Crystal record: YAgS2 (P2/m)

The starting structure is a calculated one from the Alexandria database (agm003139482).

How was it computed?
Structure relaxed by PBEsol in our DFT code. Also run on that structure: the hybrid HSE06 (VASP).

Computing times, on virtual CPUs of a shared AMD EPYC server
Method | k-points | One run
PBEsol (our DFT code) | 4×6×4 | 44 s on 1 CPU
r2SCAN (our DFT code) | 4×6×4 | 41 s on 1 CPU
TASK (GPAW) | 4×6×4 | not given
HSE06 (VASP) | 2×4×2 | not given
Hartree-Fock (VASP) | 2×4×2 | not given
One run is the wall time to compute the 8-atom cell from scratch, at fixed geometry with those k-points, plus any analysis of its bands, orbitals and charges, which differs between methods.

The formation energy's elemental references include the S8 molecule. For the thermal conductivity, force constants were fitted to randomly displaced supercells, with k-meshes of their own, for the phonons' Boltzmann equation with three-phonon, four-phonon and isotope scattering. The crystal is perfect, ordered and at its 0 K volume, and conduction and scattering by electrons are left out. With PBEsol, half of about 90 measured crystals came within a fifth and nine in ten within a factor of 1.7, not counting the softest and most anharmonic, for which no value is given. Heat that tunnels between modes is added, by Wigner's formula. Where vibrations are sensitive to thermal motion, as here, PBEsol has typically come out a sixth too low.

Where are the atoms?
The crystal is monoclinic (P2/m). Its primitive cell in extended XYZ format, in Å:
8
Lattice="6.4825 0 -0.0023 0 3.9966 0 -0.1329 0 6.8864" pbc="T T T"
S 1.396 0 2.313
S 4.954 0 4.571
S 1.366 1.998 5.796
S 4.984 1.998 1.088
Y 0 0 0
Y -0.066 1.998 3.443
Ag 2.486 0 4.752
Ag 3.863 0 2.132

What does the calculation predict?
Band gap (eV): PBEsol gives 1.74, HSE06 gives 2.83
Formation energy (eV/atom): PBEsol gives −1.375
Volume per atom (Å³): PBEsol gives 22.30
Mean lattice thermal conductivity at 300 K (W/(m K)): PBEsol gives 0.934

In PBEsol the gap is indirect; the valence edge is mainly S p and Ag d; the conduction edge is mainly Y d. Hartree-Fock typically makes a semiconductor's gap 5.9 eV too wide. Hartree-Fock in the program VASP disagrees on the band gap, giving 9.31 eV.

What is known of its stability?
At 0 K, PBEsol finds no imaginary vibration at the zone centre, though the machine-learned potential PET-OMat-S+D3(BJ) finds a vibration that is very soft or unstable.